Relaxed structures: Pd2Au5AgHg

The Hg and Ag atoms of Pd2Au5AgHg were arranged in different patterns on the sites that they share. All patterns used one cell of 18 atoms with 4 of these sites, and the atoms and the lattice relaxed.

Pd2Au5AgHg (P1), relaxed in r2SCAN (VASP):
18
Lattice="-4.6018 2.0404 0.0702 4.5941 6.1034 -0.0347 -1.8391 -2.0692 -8.285" pbc="T T T"
Au 2.739 4.036 -8.278
Au -1.859 2.005 -8.226
Pd 0.898 2.006 -7.39
Pd -3.7 -0.026 -7.338
Au -0.918 -0.028 -6.5
Au -0.922 4.044 -6.483
Ag 1.822 4.046 -5.587
Ag -2.776 2.014 -5.535
Au 0 2.014 -4.669
Au -0.004 6.086 -4.651
Au -1.818 -0.016 -3.689
Au -1.822 4.056 -3.671
Hg -3.655 2.028 -2.659
Hg 0.943 4.06 -2.712
Au -0.931 2.031 -1.731
Au -0.935 6.103 -1.713
Pd 1.837 6.103 -0.901
Pd -2.761 4.071 -0.849

Pd2Au5AgHg (P1), relaxed in PBEsol (VASP):
18
Lattice="-4.5518 2.021 0.0572 4.5439 6.0448 -0.0277 -1.8381 -2.0437 -8.1687" pbc="T T T"
Au 2.694 4.002 -8.159
Au -1.854 1.99 -8.116
Pd 0.872 1.991 -7.285
Pd -3.676 -0.021 -7.242
Au -0.927 -0.022 -6.405
Au -0.931 4.01 -6.39
Ag -2.763 2 -5.46
Ag 1.785 4.012 -5.502
Au -0.018 1.999 -4.598
Au -0.022 6.032 -4.583
Au -1.812 -0.012 -3.637
Au -1.816 4.021 -3.622
Hg 0.926 4.022 -2.679
Hg -3.622 2.01 -2.637
Au -0.918 2.011 -1.72
Au -0.922 6.044 -1.706
Pd 1.823 6.044 -0.884
Pd -2.725 4.032 -0.841

Pd2Au5AgHg (P-1), P-1 order with 100% unlike pairs, relaxed in PBEsol (VASP):
{"group": "P-1", "cell": {"a": 4.982, "b": 7.571, "c": 8.613, "alpha": 71.58, "beta": 84.84, "gamma": 76.97}, "sites": [["Ag", "2i", 0.3321, 0.3344, 0.3282], ["Au", "1a", 0, 0, 0], ["Au", "1e", 0.5, 0.5, 0], ["Au", "2i", 0.1098, 0.7722, 0.785], ["Au", "2i", 0.2243, 0.5576, 0.558], ["Au", "2i", 0.2759, 0.947, 0.4417], ["Au", "2i", 0.3881, 0.7214, 0.2141], ["Hg", "2i", 0.1728, 0.167, 0.6721], ["Pd", "2i", 0.0582, 0.3894, 0.8913], ["Pd", "2i", 0.4419, 0.1114, 0.1094]]}

Pd2Au5AgHg (P-1), P-1 order with 0% unlike pairs, relaxed in r2SCAN (VASP):
{"group": "P-1", "cell": {"a": 5.028, "b": 7.645, "c": 8.749, "alpha": 71.89, "beta": 85.18, "gamma": 76.86}, "sites": [["Ag", "2i", 0.0828, 0.0828, 0.3313], ["Au", "2i", 0.0254, 0.6982, 0.4428], ["Au", "2i", 0.1386, 0.4729, 0.2127], ["Au", "2i", 0.2459, 0.2448, 0.0055], ["Au", "2i", 0.3559, 0.0222, 0.7853], ["Au", "2i", 0.4717, 0.8079, 0.5591], ["Hg", "2i", 0.4196, 0.4131, 0.6784], ["Pd", "2i", 0.1932, 0.8613, 0.1092], ["Pd", "2i", 0.3075, 0.6392, 0.8904]]}

Pd2Au5AgHg (P-1), P-1 order with 0% unlike pairs, relaxed in PBEsol (VASP):
{"group": "P-1", "cell": {"a": 4.975, "b": 7.562, "c": 8.633, "alpha": 71.8, "beta": 84.95, "gamma": 76.89}, "sites": [["Ag", "2i", 0.0822, 0.0827, 0.3313], ["Au", "2i", 0.0249, 0.6981, 0.4429], ["Au", "2i", 0.138, 0.4724, 0.2139], ["Au", "2i", 0.2464, 0.2454, 0.0049], ["Au", "2i", 0.3577, 0.0226, 0.7846], ["Au", "2i", 0.4714, 0.808, 0.5589], ["Hg", "2i", 0.4201, 0.4134, 0.6772], ["Pd", "2i", 0.1922, 0.8615, 0.109], ["Pd", "2i", 0.3077, 0.6393, 0.8912]]}
